Relaxed structures from a DFT study of Ni on Hf's site in HfO2 (P21/c)

They can include metastable forms and reference structures, such as a clean host or a free molecule. Learned potentials proposed many of the starting structures, and made any amorphous part.

A periodic cell (Hf23NiO48, charge +1, net moment 3 μB), relaxed in HSE06:
72
Lattice="5.9776 -5.1817 -5.2301 5.9776 5.1817 -5.2301 3.3847 0 10.4407" pbc="T T T"
O 8.436 0.829 -6.996
Hf 10.194 -0.165 -6.769
Hf 7.309 2.399 -6.29
O 9.023 -1.79 -5.916
O 10.861 1.266 -5.31
O 6.25 -1.24 -5.146
O 11.388 -1.22 -5.11
O 6.2 3.955 -5.106
O 6.963 -3.784 -4.596
O 8.066 1.722 -4.407
Hf 9.795 2.792 -4.163
Hf 4.679 -2.351 -4.078
Hf 9.966 -2.276 -4.121
Hf 6.891 0.202 -3.72
Hf 12.05 0.271 -3.69
O 8.594 -0.968 -3.411
O 5.175 -3.844 -2.653
O 5.335 1.331 -2.727
O 10.466 1.339 -2.722
O 5.809 -1.321 -2.512
O 10.965 -1.303 -2.514
O 5.798 3.837 -2.49
O 7.635 -4.281 -1.911
O 2.515 0.906 -1.79
O 7.655 0.867 -1.836
O 12.825 0.93 -1.826
Hf 4.22 -0.201 -1.519
Hf 9.354 -0.22 -1.535
Hf 6.439 -2.83 -1.147
Hf 6.481 2.344 -1.103
O 3.069 -1.737 -0.812
O 8.162 -1.709 -0.824
O 8.166 3.477 -0.831
O 4.859 1.287 -0.106
O 10.006 1.269 -0.129
O 5.367 -1.243 0.095
O 10.479 -1.241 0.088
O 7.222 -3.479 0.734
O 7.194 1.712 0.774
O 12.326 1.72 0.798
Hf 8.897 -2.358 1.037
Hf 8.925 2.798 1.06
Hf 6.015 0.204 1.513
Hf 11.133 0.238 1.511
O 7.71 -0.888 1.814
O 2.61 -0.84 1.771
Ni 0.951 -0.133 1.804
O 7.746 4.285 1.823
O 12.8 -0.921 1.858
O 9.583 -3.831 2.446
O 9.554 1.349 2.481
O 4.427 1.367 2.466
O 4.904 -1.314 2.711
O 10.027 -1.3 2.67
O 10.065 3.848 2.708
O 6.745 0.883 3.395
Hf 3.36 -0.186 3.691
Hf 8.463 -0.192 3.696
Hf 8.502 4.905 3.672
Hf 10.708 -2.71 3.974
Hf 5.611 -2.785 4.148
Hf 5.59 2.377 4.145
O 7.287 3.481 4.425
O 7.299 -1.681 4.455
O 9.133 -3.79 5.026
O 4.022 1.265 5.083
O 9.125 1.27 5.108
O 4.502 -1.246 5.328
O 6.335 1.717 6.011
Hf 8.059 2.826 6.302
Hf 5.158 0.221 6.733
O 6.872 -0.862 7.05

A periodic cell (Hf23NiO48, charge +2), relaxed in DD-RSH-CAM:
72
Lattice="5.9776 -5.1817 -5.2301 5.9776 5.1817 -5.2301 3.3847 0 10.4407" pbc="T T T"
O 8.509 0.898 -7.058
Hf 10.199 -0.195 -6.744
Hf 7.34 2.369 -6.313
O 9.032 -1.754 -5.897
O 10.854 1.306 -5.38
O 6.24 -1.223 -5.145
O 11.375 -1.211 -5.094
O 6.128 4.108 -4.91
O 7.133 -3.871 -4.592
O 8.08 1.679 -4.453
Hf 9.735 2.827 -4.161
Hf 9.964 -2.276 -4.103
Hf 6.899 0.203 -3.717
Hf 12.051 0.271 -3.697
O 8.584 -0.974 -3.391
O 5.308 -4.04 -2.833
O 5.353 1.333 -2.722
O 10.474 1.347 -2.748
O 5.757 -1.378 -2.519
O 10.958 -1.3 -2.506
O 5.884 3.861 -2.433
O 7.535 -4.337 -2.001
O 12.826 0.962 -1.853
O 7.667 0.869 -1.848
O 2.547 0.952 -1.842
Hf 4.209 -0.19 -1.528
Hf 9.361 -0.217 -1.536
Hf 14.458 -0.232 -1.526
Hf 6.435 -2.8 -1.134
Hf 6.514 2.333 -1.079
O 3.031 -1.685 -0.777
O 8.151 -1.72 -0.828
O 8.164 3.492 -0.769
O 4.877 1.292 -0.104
O 10.029 1.266 -0.135
O 10.465 -1.255 0.086
O 5.348 -1.247 0.098
O 7.243 -3.52 0.678
O 12.369 1.67 0.742
O 7.214 1.691 0.779
Hf 8.893 -2.368 1.034
Hf 8.918 2.809 1.095
Hf 6.014 0.203 1.512
Hf 11.149 0.224 1.493
O 2.447 -0.862 1.816
O 7.693 -0.919 1.83
Ni 0.79 -0.049 1.837
O 12.79 -0.978 1.917
O 7.74 4.289 1.864
O 9.588 -3.82 2.45
O 9.596 1.335 2.471
O 4.426 1.365 2.467
O 4.821 -1.295 2.702
O 10.029 -1.283 2.669
O 10.035 3.864 2.788
O 6.753 0.89 3.374
Hf 3.317 -0.201 3.673
Hf 8.459 -0.177 3.682
Hf 10.74 -2.684 3.948
Hf 5.586 -2.778 4.136
Hf 5.599 2.37 4.145
O 7.3 -1.678 4.459
O 7.313 3.486 4.452
O 9.302 -3.77 5.065
O 4.011 1.255 5.064
O 9.145 1.312 5.091
O 4.496 -1.266 5.355
O 6.333 1.693 5.983
Hf 8.04 -2.344 6.31
Hf 8.044 2.811 6.324
Hf 5.153 0.219 6.728
O 6.846 -0.891 7.063

A periodic cell (Hf23NiO48, charge +1, net moment 1 μB), relaxed in DD-RSH-CAM:
72
Lattice="5.9776 -5.1817 -5.2301 5.9776 5.1817 -5.2301 3.3847 0 10.4407" pbc="T T T"
O 8.472 0.872 -7.037
Hf 10.196 -0.187 -6.754
Hf 7.309 2.401 -6.297
O 9.02 -1.768 -5.897
O 10.844 1.266 -5.307
O 6.235 -1.23 -5.137
O 11.373 -1.223 -5.077
O 6.151 3.92 -5.137
O 7.038 -3.763 -4.711
O 8.062 1.704 -4.433
Hf 4.69 -2.355 -4.086
Hf 9.956 -2.276 -4.106
Hf 9.742 2.818 -4.125
Hf 6.89 0.205 -3.724
Hf 12.038 0.267 -3.685
O 8.586 -0.968 -3.393
O 5.342 1.301 -2.743
O 10.465 1.335 -2.711
O 5.293 -3.868 -2.637
O 5.777 -1.313 -2.504
O 10.938 -1.301 -2.499
O 5.731 3.782 -2.426
O 7.764 -4.094 -1.941
O 2.539 0.942 -1.853
O 12.841 0.946 -1.854
O 7.664 0.885 -1.847
Hf 4.198 -0.184 -1.532
Hf 9.345 -0.216 -1.53
Hf 6.339 -2.751 -1.083
Hf 6.471 2.348 -1.109
O 3.043 -1.693 -0.771
O 8.134 -1.735 -0.836
O 8.133 3.531 -0.783
O 4.866 1.292 -0.113
O 10.029 1.264 -0.122
O 10.441 -1.258 0.093
O 5.348 -1.246 0.105
O 7.22 -3.511 0.704
O 7.212 1.691 0.76
O 12.38 1.67 0.773
Hf 8.883 -2.378 1.031
Hf 8.911 2.801 1.069
Hf 6.032 0.213 1.513
Hf 11.133 0.233 1.514
Ni 0.863 -0.109 1.731
O 7.703 -0.911 1.817
O 2.644 -0.886 1.879
O 12.778 -0.945 1.883
O 7.72 4.258 1.856
O 9.596 -3.83 2.425
O 4.453 1.36 2.463
O 9.567 1.353 2.48
O 4.97 -1.329 2.734
O 10.008 -1.279 2.672
O 10.052 3.859 2.707
O 6.765 0.904 3.371
Hf 3.441 -0.276 3.679
Hf 8.461 -0.188 3.698
Hf 8.493 4.902 3.677
Hf 10.725 -2.699 3.946
Hf 5.591 2.376 4.146
Hf 5.637 -2.811 4.155
O 7.3 -1.669 4.481
O 7.243 3.52 4.458
O 9.167 -3.771 5.014
O 4.026 1.241 5.063
O 9.133 1.272 5.095
O 4.504 -1.278 5.328
O 6.343 1.689 5.981
Hf 8.048 2.818 6.313
Hf 5.159 0.212 6.715
O 6.846 -0.902 7.067

A periodic cell (Hf23NiO48, charge -2, net moment 2 μB), relaxed in DD-RSH-CAM:
72
Lattice="5.9776 -5.1817 -5.2301 5.9776 5.1817 -5.2301 3.3847 0 10.4407" pbc="T T T"
O 8.459 0.866 -7.034
Hf 10.219 -0.199 -6.782
Hf 7.305 -2.848 -6.284
Hf 7.291 2.414 -6.304
O 9.013 -1.713 -6.031
O 10.866 1.241 -5.335
O 6.184 3.927 -5.175
O 11.317 -1.267 -5.109
O 6.209 -1.234 -5.107
O 8.005 -3.462 -4.444
O 8.039 1.726 -4.431
Hf 9.684 -2.411 -4.167
Hf 9.756 2.821 -4.138
Hf 6.866 0.22 -3.709
Hf 11.973 0.205 -3.707
O 8.583 -0.861 -3.412
O 5.254 -3.829 -2.691
O 5.313 1.323 -2.748
O 10.408 1.336 -2.734
O 5.808 -1.333 -2.5
O 10.874 -1.329 -2.491
O 5.753 3.812 -2.481
O 7.65 -4.294 -1.757
O 2.519 0.863 -1.839
O 7.612 0.881 -1.82
O 12.709 0.874 -1.838
Hf 4.222 -0.231 -1.544
Hf 9.321 -0.212 -1.53
Hf 14.464 -0.19 -1.527
Hf 6.445 -2.845 -1.115
Hf 6.423 2.386 -1.097
O 3.059 -1.736 -0.811
O 8.155 -1.71 -0.799
O 8.148 3.458 -0.796
O 4.879 1.247 -0.134
O 9.986 1.26 -0.124
O 5.353 -1.261 0.105
O 10.454 -1.25 0.119
O 7.177 -3.46 0.811
O 7.185 1.712 0.789
O 12.286 1.716 0.788
Hf 8.897 -2.386 1.074
Hf 8.891 2.816 1.075
Hf 6.007 0.21 1.515
Hf 11.119 0.218 1.534
Ni 1.019 0.137 1.709
O 2.686 -0.902 1.838
O 7.726 -0.873 1.807
O 12.815 -0.876 1.804
O 7.71 4.3 1.813
O 9.59 -3.874 2.432
O 4.461 1.333 2.476
O 9.55 1.344 2.485
O 4.973 -1.337 2.731
O 10.007 -1.345 2.727
O 10.039 3.851 2.69
O 6.768 0.899 3.385
Hf 3.338 -0.216 3.669
Hf 8.464 -0.222 3.699
Hf 5.589 -2.802 4.137
Hf 5.588 2.385 4.13
O 7.255 -1.672 4.432
O 7.258 3.509 4.426
O 8.991 -3.79 4.934
O 4.042 1.268 5.086
O 9.126 1.263 5.09
O 4.474 -1.254 5.328
O 6.353 1.717 5.995
Hf 8.083 -2.443 6.3
Hf 8.077 2.865 6.289
Hf 5.184 0.214 6.718
O 6.879 -0.896 7.028

A periodic cell (Hf23NiO48, charge -3, net moment 1 μB), relaxed in DD-RSH-CAM:
72
Lattice="5.9776 -5.1817 -5.2301 5.9776 5.1817 -5.2301 3.3847 0 10.4407" pbc="T T T"
O 8.419 0.838 -7.039
Hf 10.245 -0.174 -6.81
Hf 7.337 -2.82 -6.277
Hf 7.287 2.393 -6.328
O 9.021 -1.663 -6.05
O 10.86 1.24 -5.293
O 6.126 3.817 -5.231
O 6.208 -1.247 -5.123
O 11.35 -1.239 -5.102
O 8.054 -3.3 -4.437
O 8.027 1.75 -4.437
Hf 9.737 -2.34 -4.177
Hf 9.761 2.836 -4.148
Hf 6.863 0.216 -3.73
Hf 11.967 0.242 -3.697
O 8.612 -0.805 -3.423
O 5.307 1.278 -2.779
O 10.401 1.363 -2.714
O 5.099 -3.712 -2.581
O 5.828 -1.305 -2.524
O 10.88 -1.301 -2.489
O 5.611 3.708 -2.437
O 2.552 0.907 -1.872
O 7.602 0.887 -1.827
O 12.707 0.879 -1.815
O 7.609 -4.272 -1.601
Hf 4.225 -0.229 -1.57
Hf 9.311 -0.197 -1.529
Hf 14.452 -0.198 -1.538
Hf 6.409 -2.831 -1.114
Hf 6.404 2.383 -1.111
O 3.052 -1.738 -0.841
O 8.145 -1.688 -0.799
O 8.146 3.436 -0.831
O 4.868 1.264 -0.146
O 9.968 1.273 -0.125
O 5.337 -1.231 0.091
O 10.446 -1.237 0.113
Ni 1.177 0.134 0.84
O 7.167 1.736 0.801
O 12.266 1.741 0.786
O 7.138 -3.385 0.875
Hf 8.887 -2.375 1.072
Hf 8.886 2.829 1.055
Hf 5.989 0.221 1.516
Hf 11.106 0.232 1.52
O 2.718 -0.85 1.777
O 7.73 -0.834 1.788
O 12.802 -0.842 1.758
O 7.719 4.334 1.792
O 9.579 -3.867 2.451
O 4.452 1.366 2.474
O 9.529 1.361 2.472
O 4.983 -1.328 2.707
O 10.001 -1.34 2.715
O 10.039 3.862 2.677
O 6.75 0.893 3.392
Hf 3.229 -0.175 3.607
Hf 8.456 -0.225 3.69
Hf 5.566 -2.772 4.129
Hf 5.562 2.385 4.126
O 7.268 -1.691 4.408
O 7.226 3.51 4.406
O 9.027 -3.846 5.002
O 9.121 1.232 5.077
O 4.025 1.284 5.097
O 4.466 -1.248 5.316
O 6.336 1.718 5.984
Hf 8.084 -2.45 6.316
Hf 8.047 2.851 6.305
Hf 5.156 0.219 6.708
O 6.866 -0.891 7.008

A periodic cell (Hf23NiO48, charge -4), relaxed in DD-RSH-CAM:
72
Lattice="5.9776 -5.1817 -5.2301 5.9776 5.1817 -5.2301 3.3847 0 10.4407" pbc="T T T"
O 8.401 0.803 -7.031
Hf 10.238 -0.209 -6.791
Hf 7.304 -2.858 -6.349
Hf 7.278 2.397 -6.317
O 9.012 -1.709 -6.066
O 10.834 1.206 -5.284
O 6.111 3.798 -5.291
O 6.23 -1.273 -5.135
O 11.332 -1.298 -5.092
O 8.083 -3.443 -4.606
O 8.014 1.741 -4.427
Hf 9.702 -2.396 -4.169
Hf 9.756 2.817 -4.148
Hf 6.855 0.192 -3.735
Hf 11.976 0.218 -3.734
O 8.612 -0.82 -3.453
Ni 7.569 -4.107 -3.058
O 5.304 1.271 -2.787
O 10.393 1.334 -2.717
O 5.017 -3.733 -2.578
O 5.799 -1.306 -2.538
O 10.87 -1.325 -2.496
O 5.608 3.686 -2.446
O 2.525 0.852 -1.899
O 7.585 0.827 -1.822
O 12.694 0.833 -1.833
Hf 4.222 -0.252 -1.579
Hf 9.32 -0.222 -1.543
Hf 14.469 -0.221 -1.541
O 7.365 -4.641 -1.323
Hf 6.434 -2.854 -1.139
Hf 6.405 2.362 -1.12
O 8.212 3.307 -0.855
O 3.044 -1.751 -0.835
O 8.156 -1.727 -0.8
O 4.876 1.229 -0.167
O 9.985 1.234 -0.125
O 5.335 -1.258 0.071
O 10.451 -1.263 0.099
O 7.169 1.714 0.799
O 12.277 1.714 0.773
O 7.117 -3.357 0.914
Hf 8.892 2.791 1.048
Hf 8.885 -2.392 1.061
Hf 6.007 0.188 1.503
Hf 11.117 0.21 1.518
O 2.739 -0.903 1.844
O 12.804 -0.866 1.751
O 7.763 -0.833 1.776
O 7.733 4.316 1.756
O 9.588 -3.891 2.4
O 4.548 1.334 2.452
O 9.532 1.343 2.471
O 10.054 3.844 2.647
O 5.031 -1.36 2.709
O 10.006 -1.362 2.692
O 6.785 0.87 3.399
Hf 3.25 -0.241 3.638
Hf 8.467 -0.242 3.689
Hf 5.585 -2.814 4.113
Hf 5.576 2.365 4.105
O 7.271 -1.707 4.395
O 7.207 3.509 4.39
O 8.992 -3.813 4.901
O 9.119 1.204 5.08
O 4.015 1.261 5.055
O 4.476 -1.272 5.3
O 6.339 1.705 5.972
Hf 8.106 -2.486 6.298
Hf 8.072 2.852 6.278
Hf 5.175 0.189 6.677
O 6.871 -0.919 6.984

A periodic cell (Hf23NiO48, charge -3, net moment 1 μB), relaxed in DD-RSH-CAM:
72
Lattice="5.9776 -5.1817 -5.2301 5.9776 5.1817 -5.2301 3.3847 0 10.4407" pbc="T T T"
O 8.424 0.826 -7.043
Hf 10.221 -0.219 -6.783
Hf 7.338 -2.859 -6.296
Hf 7.283 2.39 -6.313
O 9.008 -1.682 -6.037
O 10.884 1.205 -5.3
O 6.125 3.793 -5.263
O 6.234 -1.277 -5.113
O 11.352 -1.277 -5.096
O 8.202 -3.488 -4.573
O 8.046 1.691 -4.45
Hf 9.76 -2.384 -4.183
Hf 9.754 2.808 -4.139
Hf 6.871 0.191 -3.725
Hf 11.985 0.207 -3.693
Ni 6.764 -4.294 -3.571
O 8.589 -0.895 -3.401
O 5.32 1.262 -2.775
O 10.412 1.326 -2.716
O 5.069 -3.792 -2.589
O 5.797 -1.323 -2.5
O 10.888 -1.327 -2.486
O 5.623 3.699 -2.436
O 2.538 0.871 -1.892
O 7.629 0.873 -1.84
O 12.73 0.871 -1.827
O 7.619 -4.277 -1.709
Hf 4.216 -0.24 -1.556
Hf 9.325 -0.227 -1.527
Hf 14.474 -0.235 -1.521
Hf 6.411 -2.829 -1.101
Hf 6.423 2.358 -1.117
O 3.052 -1.748 -0.822
O 8.139 -1.705 -0.788
O 8.134 3.444 -0.795
O 4.908 1.234 -0.156
O 9.987 1.253 -0.128
O 5.343 -1.264 0.102
O 10.444 -1.261 0.112
O 7.167 -3.442 0.836
O 7.19 1.7 0.796
O 12.286 1.71 0.78
Hf 8.902 -2.399 1.075
Hf 8.895 2.803 1.062
Hf 6.012 0.191 1.519
Hf 11.124 0.212 1.527
O 7.742 -0.872 1.799
O 12.801 -0.886 1.774
O 7.724 4.294 1.812
O 2.716 -0.953 1.854
O 9.586 -3.887 2.445
O 4.47 1.33 2.472
O 9.536 1.337 2.478
O 10.012 -1.361 2.714
O 5.029 -1.349 2.725
O 10.056 3.845 2.66
O 6.774 0.881 3.386
Hf 3.267 -0.232 3.609
Hf 8.474 -0.24 3.692
Hf 5.589 -2.803 4.129
Hf 5.579 2.361 4.129
O 7.29 -1.706 4.43
O 7.205 3.519 4.423
O 9.066 -3.874 5.003
O 9.127 1.2 5.084
O 4.028 1.265 5.094
O 4.467 -1.268 5.303
O 6.352 1.69 5.977
Hf 8.092 -2.448 6.311
Hf 8.071 2.839 6.292
Hf 5.165 0.197 6.694
O 6.872 -0.914 7.011

A periodic cell (Hf23NiO48, charge +2, net moment 2 μB), relaxed in DD-RSH-CAM:
72
Lattice="5.9776 -5.1817 -5.2301 5.9776 5.1817 -5.2301 3.3847 0 10.4407" pbc="T T T"
O 8.469 0.898 -7.033
Hf 10.179 -0.189 -6.767
Hf 7.309 2.421 -6.281
O 9.017 -1.756 -5.895
O 10.852 1.269 -5.314
O 6.226 -1.221 -5.136
O 11.379 -1.222 -5.089
O 6.151 3.942 -5.122
O 7.04 -3.763 -4.711
O 8.086 1.712 -4.409
Hf 9.835 2.7 -4.171
Hf 4.681 -2.348 -4.088
Hf 9.953 -2.274 -4.118
Hf 6.894 0.203 -3.722
Hf 12.076 0.233 -3.686
O 8.59 -0.971 -3.393
O 5.349 1.306 -2.739
O 10.49 1.293 -2.719
O 5.271 -3.854 -2.636
O 5.786 -1.308 -2.507
O 10.95 -1.333 -2.508
O 5.721 3.787 -2.432
O 7.74 -4.188 -1.924
O 12.852 0.934 -1.855
O 7.667 0.876 -1.838
O 2.55 0.957 -1.844
Hf 4.205 -0.18 -1.532
Hf 9.35 -0.221 -1.536
Hf 6.369 -2.735 -1.096
Hf 6.466 2.345 -1.12
O 8.149 3.547 -0.873
O 8.154 -1.753 -0.846
O 3.038 -1.652 -0.703
O 4.871 1.286 -0.11
O 10.027 1.273 -0.133
O 5.371 -1.259 0.098
O 10.441 -1.251 0.094
O 7.215 -3.504 0.707
O 7.21 1.714 0.753
O 12.374 1.673 0.761
Hf 8.882 -2.369 1.045
Hf 8.928 2.786 1.063
Hf 6.035 0.217 1.501
Hf 11.128 0.242 1.515
Ni 0.768 -0.056 1.748
O 7.694 -0.9 1.811
O 7.755 4.261 1.835
O 2.511 -0.952 1.877
O 12.765 -0.942 1.884
O 9.6 -3.823 2.434
O 4.358 1.307 2.442
O 9.553 1.362 2.475
O 4.901 -1.348 2.695
O 9.996 -1.265 2.676
O 10.067 3.86 2.714
O 6.721 0.898 3.361
Hf 8.452 -0.175 3.701
Hf 8.513 4.908 3.681
Hf 3.5 -0.236 3.756
Hf 10.72 -2.685 3.948
Hf 5.649 -2.822 4.149
Hf 5.609 2.396 4.164
O 7.287 -1.658 4.474
O 7.256 3.518 4.452
O 9.168 -3.759 5.013
O 4.048 1.25 5.091
O 9.145 1.285 5.095
O 4.514 -1.265 5.332
O 6.359 1.69 5.985
Hf 8.052 2.822 6.315
Hf 5.175 0.223 6.743
O 6.844 -0.91 7.089

A periodic cell (Hf23NiO48, charge -1, net moment 3 μB), relaxed in DD-RSH-CAM:
72
Lattice="5.9776 -5.1817 -5.2301 5.9776 5.1817 -5.2301 3.3847 0 10.4407" pbc="T T T"
O 8.493 0.907 -7.057
Hf 10.205 -0.22 -6.766
Hf 7.29 -2.847 -6.299
Hf 7.3 2.406 -6.304
O 8.991 -1.717 -5.996
O 10.866 1.259 -5.378
O 11.303 -1.27 -5.104
O 6.203 -1.235 -5.104
O 6.22 4.004 -5.075
O 8.005 -3.537 -4.442
O 8.057 1.702 -4.445
Hf 9.695 -2.416 -4.15
Hf 9.739 2.832 -4.141
Hf 6.87 0.22 -3.705
Hf 11.978 0.205 -3.713
O 8.561 -0.899 -3.392
O 5.368 -3.916 -2.775
O 10.419 1.335 -2.751
O 5.321 1.33 -2.741
O 5.775 -1.356 -2.496
O 10.876 -1.33 -2.491
O 5.767 3.829 -2.473
O 7.655 -4.27 -1.877
O 12.728 0.899 -1.858
O 2.524 0.883 -1.848
O 7.625 0.892 -1.834
Hf 4.217 -0.222 -1.539
Hf 9.326 -0.215 -1.53
Hf 14.461 -0.178 -1.517
Hf 6.447 -2.832 -1.124
Hf 6.433 2.385 -1.091
O 3.042 -1.708 -0.786
O 8.145 -1.704 -0.789
O 8.141 3.49 -0.779
O 4.88 1.255 -0.129
O 9.993 1.26 -0.131
O 5.339 -1.254 0.119
O 10.454 -1.256 0.119
O 7.209 -3.512 0.746
O 7.198 1.699 0.777
O 12.304 1.693 0.77
Hf 8.898 -2.384 1.074
Hf 8.892 2.821 1.086
Hf 6.013 0.219 1.509
Hf 11.119 0.218 1.53
Ni 0.975 0.195 1.645
O 2.573 -0.889 1.838
O 7.705 -0.902 1.825
O 12.804 -0.905 1.838
O 7.701 4.286 1.829
O 9.583 -3.864 2.445
O 4.461 1.326 2.478
O 9.562 1.337 2.484
O 4.894 -1.331 2.725
O 10.008 -1.333 2.727
O 10.023 3.858 2.729
O 6.771 0.903 3.377
Hf 3.337 -0.208 3.674
Hf 8.463 -0.217 3.7
Hf 5.578 -2.804 4.137
Hf 5.6 2.385 4.137
O 7.258 -1.677 4.438
O 7.297 3.506 4.444
O 9.036 -3.819 4.984
O 4.036 1.267 5.08
O 9.137 1.285 5.093
O 4.481 -1.264 5.347
O 6.353 1.71 5.987
Hf 8.071 -2.431 6.287
Hf 8.079 2.864 6.306
Hf 5.184 0.216 6.724
O 6.863 -0.907 7.041

A periodic cell (Hf23NiO48, charge +1, net moment 3 μB), relaxed in DD-RSH-CAM:
72
Lattice="5.9776 -5.1817 -5.2301 5.9776 5.1817 -5.2301 3.3847 0 10.4407" pbc="T T T"
O 8.453 0.859 -7.022
Hf 10.185 -0.161 -6.763
Hf 7.313 2.404 -6.287
O 9.015 -1.778 -5.898
O 10.875 1.274 -5.326
O 6.239 -1.243 -5.136
O 11.378 -1.218 -5.103
O 6.179 3.961 -5.078
O 6.973 -3.829 -4.665
O 8.077 1.698 -4.433
Hf 9.775 2.812 -4.152
Hf 4.667 -2.351 -4.082
Hf 9.968 -2.272 -4.115
Hf 6.898 0.202 -3.718
Hf 12.05 0.274 -3.694
O 8.593 -0.971 -3.395
O 5.217 -3.872 -2.68
O 5.348 1.324 -2.73
O 10.476 1.343 -2.728
O 5.794 -1.329 -2.509
O 10.954 -1.295 -2.509
O 5.779 3.831 -2.474
O 7.633 -4.282 -1.939
O 7.664 0.882 -1.85
O 2.532 0.927 -1.819
O 12.832 0.944 -1.846
Hf 4.217 -0.199 -1.52
Hf 9.353 -0.212 -1.533
Hf 6.438 -2.822 -1.14
Hf 6.485 2.344 -1.102
O 3.058 -1.717 -0.794
O 8.153 -1.699 -0.815
O 8.154 3.495 -0.802
O 4.87 1.294 -0.11
O 10.018 1.271 -0.13
O 5.355 -1.243 0.102
O 10.466 -1.244 0.09
O 7.241 -3.501 0.709
O 7.205 1.695 0.761
O 12.341 1.699 0.777
Hf 8.895 -2.361 1.033
Hf 8.917 2.801 1.067
Hf 6.019 0.202 1.512
Hf 11.134 0.236 1.509
O 2.606 -0.879 1.809
O 7.704 -0.903 1.829
Ni 0.916 -0.106 1.842
O 7.732 4.274 1.842
O 12.79 -0.937 1.878
O 9.595 -3.83 2.438
O 9.567 1.347 2.479
O 4.445 1.37 2.463
O 4.909 -1.309 2.724
O 10.017 -1.292 2.675
O 10.05 3.856 2.724
O 6.759 0.899 3.377
Hf 3.364 -0.201 3.679
Hf 8.459 -0.188 3.697
Hf 8.493 4.908 3.676
Hf 10.715 -2.706 3.966
Hf 5.612 -2.785 4.146
Hf 5.594 2.377 4.144
O 7.281 3.493 4.444
O 7.293 -1.67 4.471
O 9.145 -3.785 5.018
O 4.03 1.262 5.072
O 9.136 1.275 5.103
O 4.494 -1.256 5.339
O 6.339 1.701 5.99
Hf 8.052 2.821 6.306
Hf 5.162 0.217 6.728
O 6.86 -0.877 7.066

A periodic cell (Hf23NiO48, charge +2, net moment 2 μB), relaxed in HSE06:
72
Lattice="5.9776 -5.1817 -5.2301 5.9776 5.1817 -5.2301 3.3847 0 10.4407" pbc="T T T"
O 8.458 0.884 -7.013
Hf 10.193 -0.18 -6.765
Hf 7.34 2.388 -6.285
O 9.033 -1.761 -5.909
O 10.866 1.269 -5.334
O 6.238 -1.205 -5.152
O 11.394 -1.224 -5.099
O 6.152 4.095 -4.949
O 7.039 -3.771 -4.61
O 8.095 1.714 -4.403
Hf 9.858 2.724 -4.177
Hf 9.962 -2.281 -4.117
Hf 6.898 0.204 -3.716
Hf 12.078 0.243 -3.701
O 8.602 -0.963 -3.412
O 5.17 -3.857 -2.697
O 5.341 1.318 -2.728
O 10.494 1.31 -2.728
O 5.805 -1.324 -2.523
O 10.977 -1.327 -2.51
O 5.787 3.819 -2.445
O 7.564 -4.351 -2.021
O 12.849 0.956 -1.851
O 2.541 0.944 -1.813
O 7.658 0.85 -1.828
Hf 4.226 -0.193 -1.521
Hf 9.359 -0.229 -1.538
Hf 14.478 -0.236 -1.534
Hf 6.44 -2.829 -1.18
Hf 6.487 2.333 -1.103
O 8.175 -1.753 -0.858
O 8.174 3.48 -0.876
O 3.035 -1.655 -0.716
O 4.865 1.28 -0.106
O 10.009 1.269 -0.136
O 5.389 -1.264 0.089
O 10.473 -1.246 0.088
O 7.25 -3.533 0.668
O 7.204 1.714 0.775
O 12.344 1.693 0.761
Hf 8.89 -2.362 1.031
Hf 8.927 2.787 1.073
Hf 6.015 0.204 1.504
Hf 11.128 0.24 1.5
O 2.492 -0.961 1.809
O 7.692 -0.909 1.814
Ni 0.803 -0.083 1.771
O 7.766 4.282 1.834
O 12.771 -0.94 1.888
O 9.585 -3.821 2.442
O 4.374 1.325 2.444
O 9.561 1.353 2.471
O 4.855 -1.315 2.698
O 10.016 -1.277 2.669
O 10.064 3.864 2.783
O 6.736 0.893 3.374
Hf 3.377 -0.173 3.719
Hf 8.461 -0.178 3.694
Hf 10.729 -2.685 3.954
Hf 5.61 -2.788 4.146
Hf 5.612 2.383 4.153
O 7.319 3.485 4.443
O 7.281 -1.655 4.461
O 9.206 -3.75 5.034
O 4.026 1.262 5.075
O 9.145 1.326 5.103
O 4.492 -1.248 5.347
O 6.34 1.703 6.007
Hf 8.042 2.824 6.342
Hf 8.053 -2.343 6.351
Hf 5.159 0.22 6.75
O 6.84 -0.901 7.089

A periodic cell (Hf23NiO48, charge +1, net moment 3 μB), relaxed in HSE06:
72
Lattice="5.9776 -5.1817 -5.2301 5.9776 5.1817 -5.2301 3.3847 0 10.4407" pbc="T T T"
O 8.448 0.852 -7.01
Hf 10.189 -0.167 -6.763
Hf 7.305 2.401 -6.287
O 9.021 -1.781 -5.911
O 10.867 1.269 -5.325
O 6.249 -1.242 -5.141
O 11.387 -1.219 -5.106
O 6.19 3.959 -5.091
O 6.968 -3.822 -4.65
O 8.072 1.708 -4.42
Hf 9.784 2.805 -4.156
Hf 4.675 -2.349 -4.082
Hf 9.967 -2.274 -4.119
Hf 6.891 0.205 -3.721
Hf 12.045 0.273 -3.693
O 8.591 -0.969 -3.405
O 5.209 -3.871 -2.677
O 5.337 1.328 -2.729
O 10.465 1.343 -2.724
O 5.801 -1.327 -2.509
O 10.961 -1.301 -2.512
O 5.783 3.828 -2.476
O 7.641 -4.277 -1.921
O 2.527 0.919 -1.809
O 7.658 0.873 -1.84
O 12.826 0.938 -1.834
Hf 4.219 -0.199 -1.522
Hf 9.356 -0.216 -1.534
Hf 6.432 -2.824 -1.143
Hf 6.481 2.341 -1.101
O 3.06 -1.722 -0.803
O 8.157 -1.706 -0.823
O 8.159 3.486 -0.815
O 4.859 1.289 -0.106
O 10.009 1.268 -0.13
O 5.365 -1.241 0.1
O 10.477 -1.243 0.087
O 7.233 -3.491 0.721
O 7.2 1.704 0.771
O 12.337 1.709 0.789
Hf 8.9 -2.358 1.037
Hf 8.921 2.802 1.066
Hf 6.019 0.206 1.513
Hf 11.131 0.24 1.509
O 2.618 -0.864 1.799
O 7.708 -0.897 1.818
Ni 0.92 -0.105 1.843
O 7.738 4.281 1.831
O 12.794 -0.929 1.865
O 9.584 -3.829 2.442
O 9.558 1.349 2.481
O 4.431 1.368 2.465
O 4.915 -1.31 2.719
O 10.027 -1.292 2.673
O 10.061 3.854 2.717
O 6.753 0.89 3.389
Hf 3.368 -0.2 3.692
Hf 8.463 -0.19 3.696
Hf 8.499 4.907 3.679
Hf 10.714 -2.711 3.967
Hf 5.608 -2.787 4.146
Hf 5.59 2.372 4.143
O 7.281 3.487 4.43
O 7.299 -1.678 4.46
O 9.135 -3.788 5.024
O 4.021 1.264 5.079
O 9.125 1.27 5.105
O 4.504 -1.254 5.337
O 6.337 1.711 6.002
Hf 8.06 2.827 6.301
Hf 5.157 0.223 6.729
O 6.864 -0.87 7.054
